Relaxed structures: VTe2

Biaxial strain was applied to VTe2 in the (0001) plane. Positive strain is tensile. The atoms and the rest of the lattice relaxed, so that the only stress is the imposed one.

VTe2 (P63mc), +0.75% biaxial strain in the (0001) plane, spin-polarized, relaxed in rev-vdW-DF2 (VASP):
{"group": "P6_3mc", "cell": {"a": 3.61, "c": 13.455}, "sites": [["Te", "2a", 0, 0, 0.1278], ["Te", "2b", "1/3", "2/3", 0.8726], ["V", "2b", "1/3", "2/3", 0.4999]]}

VTe2 (P63mc), +0.75% biaxial strain in the (0001) plane, spin-polarized, relaxed in BEEF-vdW (VASP) (doubtful):
{"group": "P6_3mc", "cell": {"a": 3.713, "c": 13.963}, "sites": [["Te", "2a", 0, 0, 0.122], ["Te", "2b", "1/3", "2/3", 0.8783], ["V", "2b", "1/3", "2/3", 0.5]]}

VTe2 (P63mc), +0.75% biaxial strain in the (0001) plane, spin-polarized, relaxed in r2SCAN+rVV10 (VASP) (doubtful):
{"group": "P6_3mc", "cell": {"a": 3.695, "c": 13.448}, "sites": [["Te", "2a", 0, 0, 0.1258], ["Te", "2b", "1/3", "2/3", 0.8746], ["V", "2b", "1/3", "2/3", 0.5]]}

VTe2 (P63mc), +1.5% biaxial strain in the (0001) plane, spin-polarized, relaxed in rev-vdW-DF2 (VASP):
{"group": "P6_3mc", "cell": {"a": 3.637, "c": 13.288}, "sites": [["Te", "2a", 0, 0, 0.1283], ["Te", "2b", "1/3", "2/3", 0.8721], ["V", "2b", "1/3", "2/3", 0.4999]]}

VTe2 (P63mc), +1.5% biaxial strain in the (0001) plane, spin-polarized, relaxed in BEEF-vdW (VASP) (doubtful):
{"group": "P6_3mc", "cell": {"a": 3.74, "c": 13.781}, "sites": [["Te", "2a", 0, 0, 0.1226], ["Te", "2b", "1/3", "2/3", 0.8777], ["V", "2b", "1/3", "2/3", 0.5]]}

VTe2 (P63mc), +1.5% biaxial strain in the (0001) plane, spin-polarized, relaxed in r2SCAN+rVV10 (VASP) (doubtful):
{"group": "P6_3mc", "cell": {"a": 3.722, "c": 13.305}, "sites": [["Te", "2a", 0, 0, 0.126], ["Te", "2b", "1/3", "2/3", 0.8744], ["V", "2b", "1/3", "2/3", 0.5]]}

VTe2 (P63mc), +2.25% biaxial strain in the (0001) plane, spin-polarized, relaxed in rev-vdW-DF2 (VASP):
{"group": "P6_3mc", "cell": {"a": 3.663, "c": 13.178}, "sites": [["Te", "2a", 0, 0, 0.1284], ["Te", "2b", "1/3", "2/3", 0.872], ["V", "2b", "1/3", "2/3", 0.4999]]}

VTe2 (P63mc), +2.25% biaxial strain in the (0001) plane, spin-polarized, relaxed in BEEF-vdW (VASP):
{"group": "P6_3mc", "cell": {"a": 3.768, "c": 13.594}, "sites": [["Te", "2a", 0, 0, 0.1232], ["Te", "2b", "1/3", "2/3", 0.8772], ["V", "2b", "1/3", "2/3", 0.5]]}

VTe2 (P63mc), +2.25% biaxial strain in the (0001) plane, spin-polarized, relaxed in r2SCAN+rVV10 (VASP) (doubtful):
{"group": "P6_3mc", "cell": {"a": 3.75, "c": 13.207}, "sites": [["Te", "2a", 0, 0, 0.1259], ["Te", "2b", "1/3", "2/3", 0.8744], ["V", "2b", "1/3", "2/3", 0.5]]}

VTe2 (P63mc), +2.25% biaxial strain in the (0001) plane, other dimensions held, spin-polarized, relaxed in rev-vdW-DF2 (VASP):
{"group": "P6_3mc", "cell": {"a": 3.663, "c": 13.57}, "sites": [["Te", "2a", 0, 0, 0.1255], ["Te", "2b", "1/3", "2/3", 0.8749], ["V", "2b", "1/3", "2/3", 0.5]]}

VTe2 (P63mc), +2.25% biaxial strain in the (0001) plane, other dimensions held, spin-polarized, relaxed in BEEF-vdW (VASP):
{"group": "P6_3mc", "cell": {"a": 3.768, "c": 14.053}, "sites": [["Te", "2a", 0, 0, 0.1199], ["Te", "2b", "1/3", "2/3", 0.8804], ["V", "2b", "1/3", "2/3", 0.5]]}

VTe2 (P63mc), +2.25% biaxial strain in the (0001) plane, other dimensions held, spin-polarized, relaxed in r2SCAN+rVV10 (VASP) (doubtful):
{"group": "P6_3mc", "cell": {"a": 3.75, "c": 13.652}, "sites": [["Te", "2a", 0, 0, 0.1228], ["Te", "2b", "1/3", "2/3", 0.8775], ["V", "2b", "1/3", "2/3", 0.5]]}
